Computed properties of SrLa4Se5 (I4/mmm)

The starting structure is a calculated one from the Alexandria database (agm006093795).

How was it computed?
Our DFT code relaxed the cell in r2SCAN, with our DFT code's soft PAW datasets, plane waves to 500 eV, Gaussian smearing of 0.1 eV. That geometry also served for the hybrid HSE06 (our DFT code). A copy was also relaxed with PBEsol (our DFT code) and the machine-learned potential PET-OMat-S.

Computing times, on virtual CPUs of a shared AMD EPYC server
Method | k-points | One run
r2SCAN (our DFT code) | 7×7×7 | 80 s on 2 CPUs
r2SCAN (VASP) | 7×7×7 | not given
PBEsol (our DFT code) | 7×7×7 | 52 s on 2 CPUs
r2SCAN+rVV10+SOC (our DFT code) | 7×7×7 | 2 min on 4 CPUs
HSE06 (our DFT code) | 7×7×7 | 2.9 min on 16 CPUs
HSEsol (our DFT code) | 7×7×7 | 3.3 min on 16 CPUs
PET-OMat-S | n/a | under 1 s on 1 CPU
One run is the wall time to compute the 10-atom cell from scratch, at fixed geometry with those k-points, plus any analysis of its bands, orbitals and charges, which differs between methods.

HSE06 tends to make a metal's bands too wide and its moments too large, so a GGA is often nearer to measurement. The density of states is a broadened average over interpolated bands, and can be 20% or more from the value at the Fermi level itself.

Where are the atoms?
data_SrLa4Se5
_symmetry_space_group_name_H-M 'I4/mmm'
_symmetry_Int_Tables_number 139
_cell_length_a 4.328
_cell_length_b 4.328
_cell_length_c 30.751
_cell_angle_alpha 90
_cell_angle_beta 90
_cell_angle_gamma 90
loop_
_atom_site_label
_atom_site_fract_x
_atom_site_fract_y
_atom_site_fract_z
Se1 0 0 0.5
Se2 0 0 0.1
Se3 0 0 0.2995
Sr1 0 0 0
La1 0 0 0.2005
La2 0 0 0.3981

What is known of its stability?
At 0 K, PBEsol finds no imaginary vibration at the zone centre.

What does the calculation predict?
Property | r2SCAN | HSE06 | PBEsol | PET-OMat-S
Formation energy (eV/atom) | −2.268 | n/a | −2.025 | −1.992
Volume per atom (Å³) | 28.81 | n/a | 27.59 | 28.85
Bulk modulus (GPa) | n/a | n/a | 70 | 61
Density of states at E_F (states/eV per atom) | 0.53 | 0.42 | 0.52 | n/a
Shear modulus (GPa) | n/a | n/a | 35 | 26
Debye temperature from elasticity (K) | n/a | n/a | 261 | 228
Highest phonon at Γ (cm⁻¹) | n/a | n/a | 185 | 175

It has no band gap in r2SCAN. It has none in HSE06 or HSEsol either.